Relaxed structures: SnGe

Films of SnGe were cut with (10-10) or (11-20) faces. Each has the bulk's composition, and bare surfaces. The in-plane lattice was held at the bulk's, and all atoms relaxed.

SnGe (P63/mmc), relaxed in LDA:
{"group": "P6_3/mmc", "cell": {"a": 3.863, "c": 7.074}, "sites": [["Ge", "2c", "1/3", "2/3", 0.25], ["Sn", "2a", 0, 0, 0]]}

The (10-10) surface of SnGe (P63/mmc), 10.1 Å film, relaxed in LDA:
12
Lattice="3.8634 0 0 0 7.0742 0 0 0 21.9961" pbc="T T F"
Sn 1.932 3.803 7.373
Sn 1.932 6.808 7.373
Ge 0 1.769 7.799
Ge 0 5.306 8.845
Ge 1.932 1.769 9.657
Sn 0 0 10.998
Sn 0 3.537 10.998
Ge 1.932 5.306 12.34
Ge 0 1.769 13.151
Ge 0 5.306 14.197
Sn 1.932 0.266 14.623
Sn 1.932 3.271 14.623

The (11-20) surface of SnGe (P63/mmc), 9.7 Å film, relaxed in LDA:
20
Lattice="7.0742 0 0 0 6.6916 0 0 0 20.7909" pbc="T T F"
Ge 5.306 1.242 6.525
Ge 1.769 5.449 6.525
Sn 0 3.346 6.68
Sn 3.537 3.346 6.68
Sn 0 0 8.404
Sn 3.537 0 8.404
Ge 1.769 2.247 8.467
Ge 5.306 4.444 8.467
Ge 5.306 1.116 10.395
Sn 0 3.346 10.395
Sn 3.537 3.346 10.395
Ge 1.769 5.575 10.395
Ge 1.769 2.247 12.324
Ge 5.306 4.444 12.324
Sn 0 0 12.386
Sn 3.537 0 12.386
Sn 0 3.346 14.111
Sn 3.537 3.346 14.111
Ge 5.306 1.242 14.266
Ge 1.769 5.449 14.266
